Relaxed structures: SiGe

One point defect at a time was put into SiGe: Ge-on-Si antisite (site 3 of 3); Ge vacancy (site 2 of 3). The perfect cell has 36 atoms. Its lattice was held, and the atoms relaxed.

A neutral Ge-on-Si antisite (site 3 of 3) in SiGe (C2/m), 36-atom cell, relaxed in r2SCAN (VASP):
36
Lattice="-1.7989 3.9253 7.6321 -6.7439 1.9626 -7.6316 -8.5427 -5.8879 0.0004" pbc="T T T"
Si -12.149 -1.958 -5.888
Ge -10.815 0.005 -5.57
Ge -6.777 1.962 -4.622
Ge -13.943 -1.932 -4.315
Ge -9.863 -3.925 -3.313
Ge -9.872 -0.004 -3.308
Si -8.512 -1.962 -3.007
Si -8.539 1.962 -2.985
Ge -13.01 -1.959 -2.057
Ge -4.465 -0.001 -2.055
Si -11.674 -3.922 -1.752
Si -11.673 0 -1.739
Si -7.668 -1.962 -0.797
Si -16.207 0 -0.807
Si -7.673 1.962 -0.787
Ge -6.323 -3.924 -0.465
Ge -6.326 0.001 -0.464
Ge -6.326 3.924 -0.464
Ge -10.764 -3.923 0.456
Ge -10.76 0.002 0.47
Ge -10.763 3.921 0.46
Si -9.418 -1.963 0.795
Si -0.885 0 0.761
Si -9.417 1.963 0.808
Si -5.416 0.001 1.746
Si -5.407 3.92 1.744
Ge -12.618 -0.001 2.065
Ge -4.07 1.958 2.06
Si -8.575 -1.958 3.005
Si -8.574 1.958 3.017
Ge -7.223 -0.001 3.312
Ge -7.198 3.895 3.32
Ge -3.128 1.967 4.321
Si -10.308 -1.964 4.616
Ge -6.268 -0.002 5.567
Si -4.933 1.96 5.887

A neutral Ge-on-Si antisite (site 3 of 3) in SiGe (C2/m), 36-atom cell, relaxed in PBEsol (GPAW):
36
Lattice="-1.8019 3.935 7.6452 -6.7536 1.9675 -7.6444 -8.5554 -5.9025 0.0008" pbc="T T T"
Si -12.167 -1.962 -5.898
Ge -10.829 0.005 -5.579
Ge -6.786 1.968 -4.63
Ge -13.965 -1.936 -4.322
Ge -9.876 -3.935 -3.319
Ge -9.886 -0.004 -3.313
Si -8.523 -1.967 -3.011
Si -8.551 1.968 -2.986
Ge -13.03 -1.963 -2.06
Ge -4.472 -0.002 -2.058
Si -11.691 -3.932 -1.755
Si -11.691 0 -1.741
Si -7.681 -1.967 -0.798
Si -16.232 0 -0.81
Si -7.687 1.967 -0.786
Ge -6.333 -3.934 -0.467
Ge -6.336 0.001 -0.466
Ge -6.336 3.933 -0.465
Ge -10.779 -3.933 0.457
Ge -10.775 0.002 0.472
Ge -10.777 3.931 0.463
Si -9.43 -1.968 0.796
Si -0.884 0 0.759
Si -9.429 1.968 0.812
Si -5.414 3.929 1.747
Si -5.424 0 1.75
Ge -12.637 -0.001 2.069
Ge -4.075 1.962 2.063
Si -8.59 -1.963 3.009
Si -8.589 1.963 3.023
Ge -7.236 -0.002 3.319
Ge -7.21 3.905 3.327
Ge -3.132 1.972 4.329
Si -10.322 -1.969 4.624
Ge -6.279 -0.002 5.576
Si -4.941 1.964 5.897

A neutral Ge vacancy (site 2 of 3) in SiGe (C2/m), 36-atom cell, relaxed in r2SCAN (VASP):
35
Lattice="-1.7989 3.9253 7.6321 -6.7439 1.9626 -7.6316 -8.5427 -5.8879 0.0004" pbc="T T T"
Ge -8.977 0 -7.138
Si -12.09 -2.104 -5.873
Ge -10.85 -0.056 -5.528
Si -6.779 1.964 -4.614
Ge -13.922 -1.983 -4.336
Ge -9.896 -0.007 -3.233
Si -8.511 -1.972 -3.034
Si -8.525 1.961 -3.001
Ge -13.013 -1.973 -2.059
Ge -4.453 0.012 -2.082
Si -11.614 -3.919 -1.891
Si -11.709 -0.006 -1.587
Si -7.696 -1.955 -0.792
Si -16.223 0.009 -0.818
Si -7.706 1.945 -0.773
Ge -6.323 0.002 -0.476
Ge -6.328 -3.929 -0.422
Ge -6.324 3.93 -0.439
Ge -10.738 -3.925 0.387
Si -9.441 -1.949 0.819
Ge -10.904 -0.006 0.753
Si -0.876 -0.003 0.792
Si -9.453 1.949 0.844
Si -5.417 0.001 1.741
Si -5.337 4.072 1.735
Ge -4.075 2.017 2.004
Si -8.543 -1.984 3.003
Si -8.544 1.986 3.017
Ge -7.212 -0.002 3.32
Ge -7.167 3.955 3.281
Ge -11.636 -0.001 4.008
Ge -3.121 1.967 4.287
Si -10.312 -1.954 4.577
Ge -6.275 -0.003 5.594
Si -4.928 1.962 5.887

A neutral Ge vacancy (site 2 of 3) in SiGe (C2/m), 36-atom cell, relaxed in PBEsol (GPAW):
35
Lattice="-1.8019 3.935 7.6452 -6.7536 1.9675 -7.6444 -8.5554 -5.9025 0.0008" pbc="T T T"
Ge -8.992 -0.002 -7.138
Si -12.031 -2.204 -5.864
Ge -10.874 -0.075 -5.522
Si -6.782 1.968 -4.621
Ge -13.919 -1.995 -4.362
Ge -9.913 -0.008 -3.212
Si -8.522 -1.987 -3.043
Si -8.529 1.968 -3
Ge -13.037 -1.98 -2.063
Ge -4.455 0.016 -2.097
Si -11.615 -3.925 -1.919
Si -11.736 -0.006 -1.556
Si -7.722 -1.962 -0.785
Si -16.248 0.015 -0.828
Si -7.73 1.949 -0.758
Ge -6.333 -0.001 -0.485
Ge -6.336 -3.937 -0.393
Ge -6.333 3.941 -0.425
Ge -10.749 -3.935 0.377
Si -9.483 -1.931 0.82
Si -0.87 -0.006 0.793
Ge -11.039 -0.012 0.855
Si -9.495 1.927 0.851
Si -5.423 -0.002 1.743
Si -5.265 4.179 1.735
Ge -4.089 2.033 1.99
Si -8.554 -1.995 2.996
Si -8.554 2 3.014
Ge -7.229 -0.002 3.324
Ge -7.144 3.973 3.257
Ge -11.676 0.004 3.915
Ge -3.123 1.973 4.283
Si -10.331 -1.948 4.57
Ge -6.293 -0.001 5.61
Si -4.933 1.967 5.899
